Relaxed structures from a DFT study of Cr on Zr's site in ZrO2 (P42/nmc)

They can include metastable forms and reference structures, such as a clean host or a free molecule. Learned potentials proposed many of the starting structures, and made any amorphous part.

A periodic cell (CrO96Zr47, charge +2), relaxed in r2SCAN:
144
Lattice="0 -7.2017 10.4544 7.2017 -10.8025 0 7.2017 10.8025 0" pbc="T T T"
O 8.109 -6.26 0.217
O 4.499 -2.748 0.229
O 4.501 4.543 0.217
O 8.104 8.06 0.229
O 4.522 -6.339 0.281
O 8.07 -2.675 0.291
O 11.738 -2.673 0.29
O 8.078 0.896 0.269
O 11.729 0.897 0.268
O 8.081 4.464 0.28
O 0.976 0.903 0.387
O 4.433 0.899 0.385
Zr 8.134 -8.014 1.258
Zr 4.519 -4.534 1.297
Zr 8.085 -4.48 1.282
Zr 11.723 -4.478 1.283
Zr 0.932 -0.979 1.266
Zr 4.471 -0.982 1.266
Zr 8.059 -0.88 1.334
Zr 11.743 -0.878 1.335
Zr 8.067 2.666 1.338
Zr 11.737 2.667 1.341
Zr 4.473 2.788 1.253
Zr 8.088 6.269 1.297
O 9.906 -7.825 2.251
O 6.307 -4.506 2.343
O 9.901 -4.518 2.34
O 2.701 -1.183 2.263
O 9.903 -0.901 2.321
O 9.902 2.7 2.34
O 6.299 6.301 2.341
O 6.393 -8.271 2.385
O 2.705 -4.494 2.361
O 6.211 -0.738 2.393
O 13.595 -0.74 2.395
O 6.212 2.538 2.387
O 4.531 -6.357 2.885
O 8.051 -6.266 2.856
O 0.848 -2.753 2.855
O 4.556 -2.752 2.853
O 8.074 -2.645 2.883
O 11.729 -2.648 2.881
O 8.122 0.899 2.889
O 11.683 0.899 2.889
O 4.555 4.543 2.856
O 8.076 4.451 2.883
O 8.483 -9.903 3.052
O 4.123 0.889 3.052
Zr 9.905 -6.244 3.824
Zr 2.701 -2.771 3.826
Zr 2.703 -6.336 3.943
Zr 6.301 -6.287 3.923
Zr 6.306 -2.722 3.92
Zr 9.901 -2.674 3.931
Zr 13.498 -2.72 3.917
Cr 2.702 0.898 3.932
Zr 9.902 0.9 3.893
Zr 6.307 4.513 3.921
Zr 6.252 -9.901 4.023
Zr 6.352 0.898 4.024
O 9.908 -8.477 4.807
O 2.695 -0.523 4.818
O 2.697 -4.523 4.922
O 9.907 -4.488 4.917
O 6.257 -11.777 4.991
O 6.251 -8.03 4.991
O 6.302 -4.504 4.982
O 13.505 -4.504 4.979
O 6.352 -0.976 4.991
O 9.902 -0.873 4.97
O 9.905 2.665 4.975
O 6.347 2.77 4.992
O 4.579 -9.905 5.479
O 8.246 -6.38 5.462
O 11.559 -6.38 5.464
O 4.444 -6.279 5.523
O 8.159 -2.731 5.505
O 11.653 -2.729 5.505
O 1.046 -2.627 5.454
O 4.357 -2.627 5.452
O 8.026 0.899 5.479
O 8.155 4.521 5.522
O 7.804 -9.899 5.593
O 4.798 0.897 5.592
Zr 4.485 -8.086 6.541
Zr 0.919 -4.459 6.525
Zr 4.481 -4.461 6.53
Zr 8.12 -4.54 6.527
Zr 11.686 -4.542 6.522
Zr 8.119 -0.926 6.529
Zr 11.691 -0.927 6.531
Zr 8.119 2.718 6.544
Zr 8.017 -11.684 6.577
Zr 8.018 -8.123 6.588
Zr 11.789 -8.126 6.584
Zr 4.587 -0.884 6.582
O 9.901 -11.686 7.466
O 9.905 -8.148 7.466
O 2.697 -4.45 7.547
O 6.261 -11.718 7.615
O 2.702 -8.085 7.571
O 6.265 -8.089 7.625
O 9.906 -4.564 7.566
O 6.305 -4.505 7.56
O 13.499 -4.506 7.561
O 6.345 -0.925 7.616
O 9.904 -0.91 7.579
O 6.34 2.707 7.624
O 8.078 -13.485 8.078
O 4.491 -9.905 8.084
O 8.083 -9.907 8.144
O 8.085 -6.33 8.109
O 11.723 -6.331 8.108
O 4.52 -2.684 8.077
O 8.125 -2.742 8.107
O 11.684 -2.733 8.107
O 4.524 0.887 8.144
O 8.117 0.893 8.083
O 0.909 -6.278 8.155
O 4.49 -6.267 8.156
Zr 6.28 -13.516 9.142
Zr 2.703 -9.945 9.121
Zr 9.906 -9.873 9.132
Zr 9.903 -6.297 9.139
Zr 2.698 -2.67 9.093
Zr 6.321 -2.711 9.142
Zr 6.273 -9.907 9.168
Zr 2.699 -6.308 9.184
Zr 6.294 -6.302 9.168
Zr 13.508 -6.298 9.168
Zr 9.903 -2.732 9.165
Zr 6.338 0.9 9.169
O 9.904 -11.669 10.144
O 2.704 -4.462 10.136
O 6.338 -15.304 10.204
O 6.291 -11.713 10.2
O 2.703 -8.136 10.156
O 6.258 -8.106 10.22
O 9.905 -8.092 10.154
O 13.552 -8.101 10.22
O 6.267 -4.503 10.203
O 9.904 -4.53 10.195
O 6.315 -0.909 10.2
O 9.901 -0.939 10.197

A periodic cell (CrO96Zr47, atomic moments summing to 1.8 μB), relaxed in r2SCAN:
144
Lattice="0 -7.2017 10.4544 7.2017 -10.8025 0 7.2017 10.8025 0" pbc="T T T"
O 4.509 -6.317 0.276
O 8.102 -6.292 0.252
O 4.503 -2.714 0.254
O 8.092 -2.69 0.287
O 11.709 -2.691 0.286
O 0.913 0.897 0.305
O 4.49 0.901 0.307
O 8.09 0.898 0.269
O 11.714 0.894 0.268
O 4.499 4.513 0.254
O 8.097 4.485 0.276
O 8.104 8.086 0.254
Zr 8.128 -8.079 1.29
Zr 4.506 -4.509 1.298
Zr 8.098 -4.5 1.298
Zr 11.704 -4.498 1.302
Zr 0.923 -0.926 1.291
Zr 4.476 -0.923 1.293
Zr 8.08 -0.884 1.322
Zr 11.719 -0.885 1.323
Zr 4.478 2.725 1.289
Zr 8.087 2.678 1.322
Zr 11.721 2.678 1.319
Zr 8.104 6.291 1.302
O 6.352 -8.217 2.348
O 9.904 -7.878 2.267
O 2.707 -4.506 2.337
O 6.303 -4.504 2.337
O 9.897 -4.502 2.334
O 2.699 -1.128 2.268
O 9.9 -0.891 2.324
O 9.905 2.689 2.326
O 6.302 6.299 2.33
O 6.252 -0.788 2.353
O 13.552 -0.818 2.355
O 6.253 2.614 2.352
O 4.52 -6.34 2.876
O 8.067 -6.28 2.883
O 0.87 -2.742 2.885
O 4.538 -2.727 2.88
O 8.085 -2.664 2.881
O 11.714 -2.677 2.882
O 8.097 0.907 2.896
O 11.708 0.89 2.896
O 4.532 4.535 2.889
O 8.091 4.472 2.877
O 8.332 -9.907 2.97
O 4.269 0.899 2.974
Zr 6.357 -9.905 3.941
Zr 9.904 -6.363 3.89
Zr 2.707 -6.294 3.926
Zr 6.299 -6.294 3.918
Zr 6.305 -2.712 3.919
Zr 9.896 -2.713 3.926
Zr 13.494 -2.712 3.912
Zr 2.701 -2.644 3.887
Cr 2.697 0.898 3.93
Zr 6.245 0.899 3.942
Zr 9.902 0.898 3.9
Zr 6.313 4.508 3.913
O 9.906 -8.321 4.864
O 6.269 -8.069 4.948
O 2.711 -4.49 4.92
O 9.893 -4.517 4.924
O 6.338 -0.938 4.948
O 9.899 -0.897 4.95
O 2.708 -0.685 4.865
O 9.907 2.692 4.946
O 6.276 -11.749 4.953
O 6.303 -4.504 4.966
O 13.505 -4.503 4.967
O 6.33 2.744 4.953
O 4.535 -9.909 5.49
O 4.474 -6.288 5.502
O 8.176 -6.347 5.486
O 11.607 -6.343 5.487
O 0.998 -2.662 5.481
O 4.431 -2.66 5.48
O 8.13 -2.72 5.501
O 11.673 -2.722 5.498
O 8.069 0.902 5.49
O 8.134 4.518 5.498
O 7.896 -9.905 5.553
O 4.72 0.9 5.559
Zr 8.077 -11.684 6.54
Zr 4.496 -8.105 6.516
Zr 8.073 -8.127 6.543
Zr 11.729 -8.125 6.542
Zr 0.913 -4.48 6.521
Zr 4.489 -4.48 6.521
Zr 8.116 -4.524 6.524
Zr 11.691 -4.523 6.524
Zr 4.53 -0.881 6.541
Zr 8.109 -0.903 6.516
Zr 11.7 -0.908 6.518
Zr 8.104 2.702 6.516
O 9.905 -11.699 7.523
O 2.699 -8.099 7.55
O 9.901 -8.116 7.525
O 2.701 -4.485 7.548
O 6.289 -11.713 7.574
O 6.288 -8.098 7.578
O 6.303 -4.503 7.553
O 9.903 -4.525 7.561
O 13.502 -4.503 7.551
O 6.317 -0.91 7.575
O 9.904 -0.902 7.561
O 6.314 2.706 7.577
O 8.095 -13.501 8.099
O 4.498 -9.904 8.1
O 8.101 -9.906 8.132
O 0.902 -6.289 8.119
O 4.499 -6.29 8.119
O 8.094 -6.31 8.11
O 11.71 -6.311 8.111
O 4.51 -2.698 8.099
O 8.111 -2.718 8.109
O 11.695 -2.719 8.109
O 4.502 0.898 8.133
O 8.105 0.897 8.099
Zr 6.293 -13.508 9.139
Zr 2.7 -9.918 9.131
Zr 2.701 -6.305 9.135
Zr 9.902 -6.301 9.136
Zr 2.703 -2.693 9.124
Zr 6.312 -2.705 9.14
Zr 9.902 -2.716 9.149
Zr 6.289 -9.903 9.153
Zr 9.903 -9.89 9.152
Zr 6.297 -6.301 9.152
Zr 13.508 -6.305 9.15
Zr 6.314 0.896 9.152
O 2.699 -4.499 10.147
O 6.31 -15.304 10.178
O 6.299 -11.707 10.18
O 9.901 -11.696 10.162
O 2.703 -8.105 10.151
O 6.291 -8.105 10.188
O 9.902 -8.095 10.169
O 13.516 -8.107 10.187
O 6.293 -4.5 10.18
O 9.904 -4.515 10.18
O 6.306 -0.905 10.18
O 9.903 -0.915 10.175

A periodic cell (CrO96Zr47, charge -2, atomic moments summing to 3.5 μB), relaxed in r2SCAN:
144
Lattice="0 -7.2017 10.4544 7.2017 -10.8025 0 7.2017 10.8025 0" pbc="T T T"
O 0.887 0.896 0.172
O 4.482 -6.292 0.265
O 8.065 -6.308 0.26
O 4.492 -2.684 0.263
O 8.087 -2.704 0.267
O 11.676 -2.71 0.287
O 4.499 0.898 0.264
O 8.104 0.9 0.272
O 11.671 0.899 0.266
O 4.489 4.485 0.274
O 8.087 4.507 0.271
O 8.075 8.108 0.254
Zr 8.084 -8.149 1.289
Zr 4.479 -4.479 1.294
Zr 8.082 -4.522 1.302
Zr 11.678 -4.523 1.311
Zr 0.883 -0.86 1.289
Zr 4.43 -0.876 1.323
Zr 8.062 -0.894 1.313
Zr 11.671 -0.903 1.303
Zr 4.428 2.672 1.33
Zr 8.058 2.699 1.31
Zr 11.674 2.708 1.291
Zr 8.078 6.323 1.299
O 6.281 -8.041 2.313
O 9.848 -7.886 2.267
O 2.678 -4.544 2.303
O 6.276 -4.497 2.311
O 9.876 -4.462 2.325
O 2.65 -1.114 2.26
O 13.485 -0.963 2.318
O 6.244 -0.866 2.319
O 9.877 -0.878 2.325
O 6.243 2.666 2.324
O 9.879 2.677 2.311
O 6.278 6.296 2.322
O 8.048 -9.902 2.724
O 4.473 -6.305 2.877
O 8.063 -6.224 2.905
O 0.865 -2.779 2.9
O 4.499 -2.746 2.896
O 8.075 -2.673 2.878
O 11.674 -2.701 2.894
O 4.347 0.902 2.912
O 8.059 0.899 2.89
O 11.712 0.897 2.871
O 4.496 4.544 2.901
O 8.074 4.47 2.868
Zr 6.353 -9.906 3.837
Zr 9.876 -6.355 3.914
Zr 2.672 -6.277 3.901
Zr 6.271 -6.32 3.903
Zr 6.281 -2.716 3.924
Zr 9.874 -2.727 3.915
Zr 13.48 -2.684 3.908
Zr 2.68 -2.643 3.908
Zr 6.167 0.898 3.883
Zr 9.87 0.896 3.902
Zr 6.283 4.517 3.924
Cr 2.623 0.9 4.113
O 6.294 -11.675 4.924
O 6.292 -8.131 4.921
O 2.712 -4.48 4.936
O 6.322 -4.519 4.939
O 13.525 -4.485 4.943
O 6.366 -0.916 4.919
O 9.9 -0.921 4.924
O 6.371 2.713 4.918
O 9.898 2.719 4.912
O 9.973 -8.055 5.011
O 9.914 -4.522 4.954
O 2.773 -0.948 5.005
O 8.144 -9.903 5.434
O 4.437 -9.904 5.504
O 4.507 -6.304 5.489
O 8.085 -6.322 5.501
O 11.788 -6.288 5.51
O 0.881 -2.679 5.493
O 4.586 -2.716 5.512
O 8.124 -2.725 5.502
O 11.711 -2.7 5.499
O 8.171 0.897 5.507
O 8.123 4.525 5.476
O 4.722 0.9 5.586
Zr 8.132 -11.688 6.507
Zr 4.505 -8.114 6.505
Zr 8.137 -8.119 6.506
Zr 11.688 -8.1 6.52
Zr 0.9 -4.488 6.508
Zr 4.509 -4.508 6.517
Zr 8.107 -4.518 6.526
Zr 11.701 -4.497 6.524
Zr 4.492 -0.905 6.523
Zr 8.093 -0.899 6.504
Zr 11.701 -0.89 6.513
Zr 8.091 2.703 6.487
O 6.311 -11.704 7.531
O 2.699 -8.096 7.534
O 6.312 -8.113 7.529
O 2.707 -4.507 7.542
O 9.899 -0.9 7.546
O 9.905 -11.701 7.59
O 9.904 -8.11 7.594
O 6.303 -4.508 7.554
O 9.906 -4.501 7.558
O 13.504 -4.491 7.55
O 6.311 -0.915 7.559
O 6.31 2.718 7.554
O 8.109 -13.513 8.105
O 4.501 -9.901 8.107
O 8.106 -9.908 8.088
O 0.895 -6.285 8.06
O 4.509 -6.308 8.102
O 8.108 -6.299 8.111
O 11.691 -6.298 8.11
O 4.496 -2.709 8.119
O 8.102 -2.717 8.113
O 11.7 -2.698 8.112
O 4.491 0.9 8.145
O 8.094 0.904 8.102
Zr 6.306 -13.507 9.134
Zr 2.692 -9.895 9.129
Zr 6.305 -9.895 9.133
Zr 2.687 -6.303 9.092
Zr 6.307 -6.298 9.136
Zr 13.505 -6.309 9.11
Zr 2.701 -2.708 9.149
Zr 6.304 -2.702 9.144
Zr 9.899 -2.696 9.137
Zr 6.301 0.899 9.141
Zr 9.896 -9.909 9.162
Zr 9.902 -6.303 9.156
O 6.281 -11.699 10.148
O 2.689 -8.086 10.141
O 6.263 -15.314 10.153
O 9.884 -11.72 10.184
O 6.325 -8.098 10.151
O 9.89 -8.106 10.184
O 13.464 -8.096 10.161
O 2.687 -4.522 10.151
O 6.32 -4.506 10.163
O 9.894 -4.493 10.164
O 6.279 -0.901 10.168
O 9.888 -0.887 10.154

A periodic cell (CrO96Zr47, charge -4, atomic moments summing to 3.5 μB), relaxed in r2SCAN:
144
Lattice="0 -7.2017 10.4544 7.2017 -10.8025 0 7.2017 10.8025 0" pbc="T T T"
O 4.525 0.876 0.123
O 4.54 -2.725 0.237
O 11.725 -2.716 0.237
O 8.095 8.11 0.25
O 4.511 -6.31 0.253
O 8.145 -6.334 0.286
O 8.088 -2.729 0.257
O 0.897 0.869 0.251
O 8.131 0.883 0.254
O 11.663 0.889 0.275
O 4.51 4.487 0.256
O 8.104 4.506 0.253
Zr 4.539 -0.87 1.229
Zr 4.532 2.625 1.24
Zr 8.193 -8.159 1.31
Zr 4.531 -4.511 1.289
Zr 8.14 -4.526 1.298
Zr 11.719 -4.52 1.288
Zr 0.982 -0.898 1.314
Zr 8.153 -0.927 1.278
Zr 11.719 -0.919 1.301
Zr 8.136 2.695 1.268
Zr 11.722 2.694 1.298
Zr 8.115 6.304 1.274
O 2.776 -1.115 2.241
O 6.356 -8.158 2.274
O 9.978 -7.905 2.255
O 6.331 -4.551 2.295
O 2.714 -4.51 2.288
O 9.933 -4.499 2.329
O 6.324 -0.97 2.269
O 9.916 -0.922 2.326
O 13.555 -0.846 2.279
O 6.324 2.741 2.283
O 9.912 2.701 2.302
O 6.33 6.344 2.287
O 4.56 0.885 2.651
O 4.506 -6.312 2.844
O 8.116 0.891 2.837
O 8.271 -9.906 2.895
O 8.112 -6.302 2.902
O 4.557 -2.8 2.878
O 0.904 -2.694 2.896
O 8.131 -2.744 2.861
O 11.719 -2.686 2.857
O 11.697 0.893 2.868
O 8.118 4.524 2.857
O 4.557 4.574 2.897
Zr 6.393 -9.905 3.818
Zr 6.264 0.881 3.784
Zr 9.949 -6.389 3.888
Zr 2.718 -6.256 3.903
Zr 6.312 -6.306 3.903
Zr 9.928 -2.76 3.923
Zr 6.346 -2.698 3.901
Zr 13.518 -2.71 3.925
Zr 2.755 -2.64 3.869
Zr 9.914 0.891 3.932
Zr 6.34 4.471 3.909
Cr 2.804 0.879 4.048
O 6.055 -11.709 4.842
O 5.977 -8.097 4.798
O 6.466 -0.895 4.839
O 9.855 -4.591 4.936
O 6.261 -4.502 4.923
O 13.454 -4.523 4.918
O 2.625 -4.426 4.913
O 9.857 -0.959 4.898
O 6.382 2.66 4.874
O 9.857 2.746 4.883
O 9.829 -8.098 5.01
O 2.596 -0.944 5.005
O 4.6 0.848 5.262
O 7.93 -13.447 5.532
O 4.288 -9.917 5.539
O 7.66 -9.868 5.513
O 7.953 -6.38 5.502
O 11.702 -6.386 5.5
O 4.394 -6.228 5.463
O 8.099 -2.764 5.485
O 11.618 -2.771 5.491
O 4.504 -2.638 5.468
O 8.194 0.898 5.506
O 8.078 4.53 5.48
Zr 8.182 -11.563 6.51
Zr 11.578 -8.271 6.463
Zr 4.514 -8.077 6.453
Zr 8.091 -4.585 6.492
Zr 11.679 -4.588 6.514
Zr 0.877 -4.436 6.503
Zr 4.486 -4.437 6.494
Zr 8.059 -0.924 6.478
Zr 11.709 -0.928 6.479
Zr 4.313 -0.801 6.516
Zr 8.063 2.705 6.478
Zr 8.242 -8.209 6.562
O 6.304 -11.709 7.531
O 2.675 -8.104 7.513
O 6.306 -8.08 7.485
O 2.684 -4.55 7.518
O 6.289 -4.516 7.517
O 9.876 -4.478 7.538
O 13.481 -4.507 7.52
O 6.243 -0.92 7.479
O 9.888 -0.912 7.526
O 6.247 2.665 7.501
O 9.856 -11.907 7.706
O 9.947 -7.94 7.705
O 4.496 -6.323 8.028
O 4.497 -9.899 8.092
O 8.086 -9.883 8.122
O 0.866 -6.335 8.085
O 8.11 -6.255 8.108
O 11.7 -6.185 8.141
O 4.483 -2.802 8.115
O 8.079 -2.686 8.095
O 11.693 -2.702 8.095
O 4.505 0.859 8.05
O 8.086 0.876 8.094
O 8.083 -13.648 8.157
Zr 2.697 -6.336 9.046
Zr 6.281 -13.535 9.111
Zr 2.695 -9.918 9.085
Zr 6.265 -9.942 9.122
Zr 9.905 -9.923 9.097
Zr 6.291 -6.331 9.053
Zr 13.484 -6.312 9.11
Zr 6.278 -2.71 9.095
Zr 9.884 -2.692 9.097
Zr 6.306 0.903 9.109
Zr 9.905 -6.311 9.172
Zr 2.679 -2.725 9.177
O 6.283 -15.326 10.144
O 6.321 -11.737 10.147
O 2.716 -8.114 10.12
O 6.317 -8.113 10.112
O 13.457 -8.107 10.126
O 2.709 -4.579 10.15
O 6.32 -4.523 10.122
O 6.314 -0.91 10.122
O 9.903 -0.896 10.138
O 9.912 -11.708 10.206
O 9.9 -8.14 10.205
O 9.895 -4.47 10.164

A periodic cell (CrO96Zr47, charge -3, atomic moments summing to 4.3 μB), relaxed in r2SCAN:
144
Lattice="0 -7.2017 10.4544 7.2017 -10.8025 0 7.2017 10.8025 0" pbc="T T T"
O 0.903 0.893 0.221
O 4.506 0.893 0.223
O 4.503 -6.296 0.283
O 8.087 -6.327 0.286
O 4.523 -2.706 0.268
O 8.123 -2.718 0.297
O 11.684 -2.718 0.298
O 8.121 0.892 0.284
O 11.685 0.894 0.284
O 4.516 4.479 0.287
O 8.104 4.507 0.283
O 8.086 8.098 0.269
Zr 8.12 -8.145 1.327
Zr 4.496 -4.486 1.321
Zr 8.118 -4.53 1.325
Zr 11.692 -4.525 1.327
Zr 0.896 -0.876 1.319
Zr 4.505 -0.874 1.319
Zr 8.117 -0.909 1.324
Zr 11.691 -0.903 1.325
Zr 4.477 2.662 1.33
Zr 8.097 2.702 1.317
Zr 11.704 2.705 1.316
Zr 8.108 6.316 1.32
O 6.307 -8.059 2.325
O 2.701 -4.579 2.316
O 6.309 -4.538 2.328
O 9.904 -4.499 2.344
O 2.701 -1.106 2.27
O 6.321 -1.009 2.326
O 13.485 -1.004 2.328
O 6.294 2.735 2.325
O 9.903 2.67 2.323
O 6.295 6.258 2.33
O 9.899 -8.114 2.386
O 9.904 -0.925 2.362
O 8.021 -9.971 2.795
O 4.578 0.827 2.797
O 4.494 -6.315 2.894
O 8.118 -6.306 2.915
O 0.891 -2.774 2.91
O 4.511 -2.773 2.911
O 8.118 -2.752 2.91
O 11.691 -2.756 2.912
O 8.093 0.88 2.884
O 11.713 0.878 2.884
O 4.484 4.487 2.915
O 8.108 4.485 2.894
Cr 2.699 0.956 3.783
Zr 6.34 -9.908 3.907
Zr 6.298 -6.301 3.912
Zr 2.699 -6.233 3.932
Zr 6.305 -2.701 3.911
Zr 13.503 -2.704 3.913
Zr 6.261 0.898 3.905
Zr 9.901 0.903 3.934
Zr 6.303 4.502 3.914
Zr 9.9 -6.41 3.975
Zr 9.903 -2.756 3.953
Zr 2.702 -2.551 3.958
O 6.199 -11.72 4.929
O 6.179 -8.087 4.921
O 6.401 -0.918 4.93
O 9.908 -0.931 4.94
O 6.435 2.715 4.918
O 9.902 2.73 4.919
O 9.908 -4.578 4.976
O 6.287 -4.496 4.953
O 13.52 -4.497 4.955
O 2.699 -4.43 4.956
O 2.705 -0.808 5.015
O 9.903 -8.082 5.121
O 4.419 -9.905 5.525
O 4.457 -6.259 5.504
O 8.017 -6.324 5.515
O 11.796 -6.326 5.516
O 4.538 -2.653 5.506
O 8.147 -2.736 5.527
O 11.666 -2.736 5.528
O 0.86 -2.65 5.506
O 8.194 0.894 5.526
O 8.146 4.543 5.505
O 7.865 -9.883 5.568
O 4.742 0.924 5.567
Zr 8.137 -11.653 6.528
Zr 4.51 -8.085 6.501
Zr 0.91 -4.463 6.518
Zr 4.5 -4.463 6.518
Zr 8.105 -4.526 6.544
Zr 11.705 -4.525 6.543
Zr 8.099 -0.907 6.522
Zr 11.708 -0.906 6.52
Zr 4.468 -0.849 6.524
Zr 8.099 2.716 6.5
Zr 8.144 -8.12 6.551
Zr 11.663 -8.12 6.553
O 2.703 -8.093 7.546
O 6.304 -11.712 7.558
O 9.903 -11.683 7.617
O 6.297 -8.085 7.561
O 2.704 -4.495 7.57
O 6.299 -4.496 7.56
O 9.904 -4.502 7.575
O 13.511 -4.499 7.56
O 6.302 -0.906 7.559
O 9.904 -0.914 7.566
O 6.311 2.719 7.56
O 9.904 -8.122 7.665
O 8.115 -13.517 8.128
O 4.504 -9.905 8.116
O 8.11 -9.901 8.147
O 0.903 -6.291 8.094
O 4.505 -6.292 8.094
O 8.114 -6.291 8.127
O 11.693 -6.291 8.127
O 4.493 -2.714 8.128
O 8.1 -2.711 8.133
O 11.708 -2.714 8.133
O 4.496 0.901 8.147
O 8.103 0.898 8.117
Zr 2.702 -9.897 9.14
Zr 2.704 -6.309 9.117
Zr 6.294 -6.315 9.137
Zr 13.515 -6.316 9.133
Zr 9.903 -2.692 9.148
Zr 6.31 -13.511 9.154
Zr 6.291 -9.912 9.152
Zr 9.905 -9.912 9.194
Zr 9.903 -6.306 9.183
Zr 2.704 -2.721 9.165
Zr 6.297 -2.709 9.156
Zr 6.315 0.89 9.152
O 2.707 -8.097 10.149
O 6.278 -15.322 10.166
O 6.318 -11.709 10.169
O 9.901 -11.735 10.206
O 6.325 -8.105 10.174
O 9.905 -8.107 10.225
O 13.483 -8.104 10.174
O 2.704 -4.52 10.195
O 6.332 -4.517 10.167
O 9.904 -4.492 10.179
O 6.292 -0.904 10.172
O 9.905 -0.888 10.174

A periodic cell (CrO96Zr47, charge -1, atomic moments summing to 2.7 μB), relaxed in r2SCAN:
144
Lattice="0 -7.2017 10.4544 7.2017 -10.8025 0 7.2017 10.8025 0" pbc="T T T"
O 4.503 -6.306 0.277
O 8.104 -6.302 0.255
O 4.499 -2.704 0.254
O 8.098 -2.697 0.278
O 11.708 -2.694 0.278
O 0.893 0.901 0.269
O 4.51 0.897 0.27
O 8.101 0.899 0.271
O 11.704 0.903 0.27
O 4.507 4.499 0.257
O 8.097 4.494 0.278
O 8.098 8.102 0.257
Zr 8.147 -8.108 1.308
Zr 4.508 -4.494 1.298
Zr 8.095 -4.511 1.298
Zr 11.708 -4.512 1.298
Zr 0.945 -0.891 1.303
Zr 4.455 -0.898 1.305
Zr 8.079 -0.89 1.315
Zr 11.723 -0.889 1.313
Zr 4.455 2.688 1.306
Zr 8.08 2.692 1.316
Zr 11.726 2.692 1.317
Zr 8.096 6.312 1.297
O 9.903 -7.789 2.235
O 2.699 -1.213 2.232
O 6.353 -8.158 2.337
O 2.702 -4.558 2.32
O 6.302 -4.501 2.328
O 9.9 -4.445 2.322
O 9.902 -0.865 2.321
O 6.25 -0.845 2.336
O 13.554 -0.845 2.335
O 6.249 2.645 2.336
O 9.902 2.666 2.321
O 6.301 6.301 2.327
O 8.314 -9.903 2.926
O 4.52 -6.352 2.883
O 8.069 -6.232 2.893
O 0.868 -2.777 2.891
O 4.535 -2.77 2.889
O 8.085 -2.651 2.886
O 11.719 -2.647 2.887
O 4.287 0.9 2.926
O 8.064 0.9 2.897
O 11.74 0.899 2.896
O 8.084 4.446 2.884
O 4.531 4.577 2.896
Zr 6.444 -9.903 3.855
Zr 2.702 -6.316 3.901
Zr 6.309 -6.303 3.932
Zr 9.901 -6.298 3.886
Zr 2.7 -2.704 3.883
Zr 6.294 -2.698 3.933
Zr 9.901 -2.689 3.907
Zr 13.512 -2.7 3.932
Zr 6.157 0.899 3.854
Zr 9.902 0.899 3.892
Zr 6.293 4.497 3.93
Cr 2.7 0.9 4.25
O 6.364 -11.678 4.945
O 6.363 -8.127 4.947
O 9.904 -8.052 4.905
O 2.702 -4.539 4.942
O 2.696 -0.95 4.901
O 6.239 -0.875 4.946
O 9.903 -0.901 4.943
O 6.238 2.674 4.947
O 9.905 2.698 4.936
O 6.303 -4.501 4.953
O 9.901 -4.463 4.952
O 13.504 -4.503 4.953
O 4.491 -9.905 5.503
O 8.224 -9.902 5.501
O 4.529 -6.324 5.492
O 8.098 -6.276 5.507
O 11.703 -6.277 5.507
O 0.899 -2.725 5.499
O 4.505 -2.724 5.5
O 8.074 -2.679 5.499
O 11.731 -2.68 5.498
O 4.377 0.899 5.5
O 8.114 0.898 5.503
O 8.075 4.478 5.491
Zr 8.115 -11.727 6.513
Zr 4.509 -8.126 6.519
Zr 8.115 -8.08 6.515
Zr 11.691 -8.081 6.515
Zr 0.898 -4.52 6.521
Zr 4.502 -4.521 6.522
Zr 8.105 -4.478 6.531
Zr 11.698 -4.481 6.531
Zr 4.492 -0.923 6.515
Zr 8.1 -0.878 6.529
Zr 11.706 -0.877 6.528
Zr 8.095 2.676 6.521
O 2.701 -8.104 7.542
O 2.701 -4.517 7.546
O 6.308 -11.706 7.552
O 9.903 -11.718 7.553
O 6.311 -8.103 7.552
O 9.903 -8.092 7.557
O 6.302 -4.498 7.561
O 9.902 -4.493 7.566
O 13.501 -4.499 7.561
O 6.295 -0.903 7.552
O 9.902 -0.886 7.557
O 6.295 2.699 7.553
O 8.105 -13.511 8.104
O 4.509 -9.9 8.108
O 8.107 -9.904 8.111
O 0.893 -6.303 8.105
O 4.508 -6.303 8.106
O 8.106 -6.299 8.113
O 11.698 -6.299 8.112
O 4.498 -2.709 8.104
O 8.105 -2.7 8.118
O 11.699 -2.7 8.117
O 4.498 0.899 8.111
O 8.096 0.902 8.108
Zr 6.303 -13.507 9.141
Zr 2.703 -9.907 9.14
Zr 6.316 -9.9 9.142
Zr 9.905 -9.896 9.142
Zr 2.7 -6.304 9.11
Zr 6.306 -6.306 9.146
Zr 9.903 -6.301 9.149
Zr 13.497 -6.3 9.146
Zr 2.699 -2.699 9.141
Zr 6.298 -2.706 9.144
Zr 6.292 0.905 9.144
Zr 9.901 -2.708 9.154
O 2.699 -8.088 10.143
O 2.704 -4.519 10.146
O 6.287 -15.302 10.171
O 6.304 -11.704 10.169
O 9.907 -11.702 10.161
O 6.318 -8.105 10.17
O 9.904 -8.099 10.173
O 13.489 -8.1 10.17
O 6.315 -4.505 10.171
O 9.901 -4.505 10.18
O 6.3 -0.901 10.17
O 9.897 -0.901 10.165
